Relaxed structures: Ga4AlB3N8

In Ga4AlB3N8, one Ga atom in 8 (site 2 of 3) was replaced by Si, Ge or Cd. All runs used one cell of 32 atoms, in which the atoms and the lattice relaxed.

Ga4AlB3N8 (Pmm2), relaxed in PBE (VASP):
{"group": "Pmm2", "cell": {"a": 2.93, "b": 5.901, "c": 8.551}, "sites": [["Al", "1d", 0.5, 0.5, 0.2742], ["B", "1c", 0.5, 0, 0.2783], ["B", "2g", 0, 0.231, 0.4842], ["Ga", "1c", 0.5, 0, 0.7306], ["Ga", "1d", 0.5, 0.5, 0.7255], ["Ga", "2g", 0, 0.2434, 0.0154], ["N", "1a", 0, 0, 0.1727], ["N", "1a", 0, 0, 0.5862], ["N", "1b", 0, 0.5, 0.1467], ["N", "1b", 0, 0.5, 0.5754], ["N", "2h", 0.5, 0.2218, 0.3852], ["N", "2h", 0.5, 0.2492, 0.8703]]}

Si substituting for Ga (site 2 of 3) in Ga4AlB3N8 (Pmm2), 1 in 8, relaxed in PBE (VASP):
32
Lattice="5.8284 0 0 0 -5.9248 0 -2.9142 0 -8.463" pbc="T T T"
N 1.457 -4.439 -7.372
N 1.457 -1.486 -7.372
N -1.457 -4.546 -7.239
N -1.457 -1.379 -7.239
Si -1.457 0 -6.176
Ga 1.457 0 -6.218
Ga -1.457 -2.962 -6.111
Ga 1.457 -2.962 -6.147
N -0.08 0 -5.052
N 2.994 0 -5.052
N 0.002 -2.962 -4.841
N 2.912 -2.962 -4.841
B -0.018 -4.516 -4.107
B 2.932 -4.516 -4.107
B -0.018 -1.409 -4.107
B 2.932 -1.409 -4.107
N 1.457 -4.627 -3.304
N 4.371 -4.606 -3.26
N 1.457 -1.297 -3.304
N 4.371 -1.318 -3.26
Al 1.457 -2.962 -2.36
B 1.457 0 -2.386
B 4.371 0 -2.365
Al 4.371 -2.962 -2.295
N 0.014 0 -1.483
N 2.901 0 -1.483
N 0.028 -2.962 -1.208
N 2.886 -2.962 -1.208
Ga 0.009 -4.505 -0.119
Ga 2.905 -4.505 -0.119
Ga 0.009 -1.42 -0.119
Ga 2.905 -1.42 -0.119

Ge substituting for Ga (site 2 of 3) in Ga4AlB3N8 (Pmm2), 1 in 8, relaxed in PBE (VASP):
32
Lattice="5.855 0 0 0 -5.9225 0 -2.9275 0 -8.566" pbc="T T T"
N 1.464 -4.436 -7.458
N 1.464 -1.487 -7.458
N -1.464 -4.46 -7.399
N -1.464 -1.462 -7.399
Ge -1.464 0 -6.272
Ga 1.464 0 -6.301
Ga -1.464 -2.961 -6.179
Ga 1.464 -2.961 -6.225
N -0.018 0 -5.053
N 2.946 0 -5.053
N 0.007 -2.961 -4.898
N 2.92 -2.961 -4.898
B -0.003 -4.514 -4.14
B 2.93 -4.514 -4.14
B -0.003 -1.408 -4.14
B 2.93 -1.408 -4.14
N 1.464 -4.613 -3.32
N 4.391 -4.603 -3.305
N 1.464 -1.309 -3.32
N 4.391 -1.32 -3.305
Al 1.464 -2.961 -2.353
B 1.464 0 -2.406
B 4.391 0 -2.402
Al 4.391 -2.961 -2.33
N 0.005 0 -1.514
N 2.923 0 -1.514
N 0.012 -2.961 -1.236
N 2.916 -2.961 -1.236
Ga -0.005 -4.501 -0.133
Ga 2.933 -4.501 -0.133
Ga -0.005 -1.421 -0.133
Ga 2.933 -1.421 -0.133

Cd substituting for Ga (site 2 of 3) in Ga4AlB3N8 (Pmm2), 1 in 8, relaxed in PBE (VASP):
32
Lattice="5.8773 0 0 0 -5.9061 0 -2.9386 0 -8.7329" pbc="T T T"
N -1.469 -4.283 -7.762
N -1.469 -1.623 -7.762
N 1.469 -4.438 -7.592
N 1.469 -1.468 -7.592
Cd -1.469 0 -6.415
Ga 1.469 0 -6.378
Ga -1.469 -2.953 -6.322
Ga 1.469 -2.953 -6.332
N 0.007 -2.953 -5.025
N 2.931 -2.953 -5.025
N 0.101 0 -4.997
N 2.838 0 -4.997
B 0.024 -4.556 -4.193
B 2.915 -4.556 -4.193
B 0.024 -1.35 -4.193
B 2.915 -1.35 -4.193
N 4.408 -4.604 -3.362
N 4.408 -1.302 -3.362
N 1.469 -4.578 -3.307
N 1.469 -1.328 -3.307
Al 4.408 -2.953 -2.437
B 1.469 0 -2.407
B 4.408 0 -2.437
Al 1.469 -2.953 -2.348
N -0.014 0 -1.51
N 2.953 0 -1.51
N -0.036 -2.953 -1.316
N 2.975 -2.953 -1.316
Ga -0.029 -4.451 -0.169
Ga 2.968 -4.451 -0.169
Ga -0.029 -1.455 -0.169
Ga 2.968 -1.455 -0.169
